Relaxed structures: CaB2C2

In CaB2C2, one Ca atom in 8 was replaced by Na, Y or In. All runs used one cell of 40 atoms, in which the atoms and the lattice relaxed.

Na substituting for Ca in CaB2C2 (I4/mcm), 1 in 8, relaxed in r2SCAN:
{"group": "I422", "cell": {"a": 7.561, "c": 14.738}, "sites": [["B", "16k", 0.1112, 0.2509, 0.8747], ["B", "16k", 0.1116, 0.2489, 0.3745], ["C", "16k", 0.0907, 0.2508, 0.6275], ["C", "16k", 0.0912, 0.2503, 0.1244], ["Ca", "2a", 0, 0, 0], ["Ca", "4c", 0, 0.5, 0], ["Ca", "4d", 0, 0.5, 0.25], ["Ca", "4e", 0, 0, 0.2517], ["Na", "2b", 0, 0, 0.5]]}

Na substituting for Ca in CaB2C2 (I4/mcm), 1 in 8, relaxed in PBEsol:
{"group": "I422", "cell": {"a": 7.559, "c": 14.444}, "sites": [["B", "16k", 0.1114, 0.2508, 0.8746], ["B", "16k", 0.1119, 0.249, 0.3742], ["C", "16k", 0.0905, 0.251, 0.6279], ["C", "16k", 0.0911, 0.2502, 0.1245], ["Ca", "2a", 0, 0, 0], ["Ca", "4c", 0, 0.5, 0], ["Ca", "4d", 0, 0.5, 0.25], ["Ca", "4e", 0, 0, 0.252], ["Na", "2b", 0, 0, 0.5]]}

Y substituting for Ca in CaB2C2 (I4/mcm), 1 in 8, relaxed in r2SCAN:
{"group": "I422", "cell": {"a": 7.556, "c": 14.7}, "sites": [["B", "16k", 0.1113, 0.251, 0.3764], ["B", "16k", 0.112, 0.2494, 0.8758], ["C", "16k", 0.0892, 0.2504, 0.1251], ["C", "16k", 0.0901, 0.2488, 0.6218], ["Ca", "2a", 0, 0, 0], ["Ca", "4c", 0, 0.5, 0], ["Ca", "4d", 0, 0.5, 0.25], ["Ca", "4e", 0, 0, 0.2489], ["Y", "2b", 0, 0, 0.5]]}

Y substituting for Ca in CaB2C2 (I4/mcm), 1 in 8, relaxed in PBEsol:
{"group": "I422", "cell": {"a": 7.551, "c": 14.413}, "sites": [["B", "16k", 0.1115, 0.251, 0.3766], ["B", "16k", 0.1124, 0.2494, 0.8758], ["C", "16k", 0.089, 0.2504, 0.1251], ["C", "16k", 0.09, 0.2487, 0.6216], ["Ca", "2a", 0, 0, 0], ["Ca", "4c", 0, 0.5, 0], ["Ca", "4d", 0, 0.5, 0.25], ["Ca", "4e", 0, 0, 0.2488], ["Y", "2b", 0, 0, 0.5]]}

In substituting for Ca in CaB2C2 (I4/mcm), 1 in 8, relaxed in r2SCAN:
{"group": "I422", "cell": {"a": 7.556, "c": 14.87}, "sites": [["B", "16k", 0.1112, 0.2503, 0.875], ["B", "16k", 0.1117, 0.2499, 0.3739], ["C", "16k", 0.0902, 0.2509, 0.6276], ["C", "16k", 0.0911, 0.2501, 0.1244], ["Ca", "2a", 0, 0, 0], ["Ca", "4c", 0, 0.5, 0], ["Ca", "4d", 0, 0.5, 0.25], ["Ca", "4e", 0, 0, 0.2491], ["In", "2b", 0, 0, 0.5]]}

In substituting for Ca in CaB2C2 (I4/mcm), 1 in 8, relaxed in PBEsol:
{"group": "I422", "cell": {"a": 7.553, "c": 14.575}, "sites": [["B", "16k", 0.1115, 0.2502, 0.8751], ["B", "16k", 0.112, 0.25, 0.3738], ["C", "16k", 0.09, 0.251, 0.6276], ["C", "16k", 0.0909, 0.2501, 0.1243], ["Ca", "2a", 0, 0, 0], ["Ca", "4c", 0, 0.5, 0], ["Ca", "4d", 0, 0.5, 0.25], ["Ca", "4e", 0, 0, 0.2491], ["In", "2b", 0, 0, 0.5]]}
